Relaxed structures: Cu2SnGeO6

In Cu2SnGeO6, every Cu atom was replaced by Mg or Cd. Each began in the structure of Cu2SnGeO6, and the atoms and the lattice relaxed within its symmetry.

Cd2SnGeO6 (R3), held on the lattice of Cu2SnGeO6, relaxed in PBEsol:
{"group": "R3", "cell": {"a": 5.113, "c": 13.662}, "sites": [["Cd", "3a", 0, 0, 0.2362], ["Cd", "3a", 0, 0, 0.7324], ["Ge", "3a", 0, 0, 0.0008], ["O", "9b", 0.0214, 0.4159, 0.7521], ["O", "9b", 0.0758, 0.7362, 0.5925], ["Sn", "3a", 0, 0, 0.4998]]}
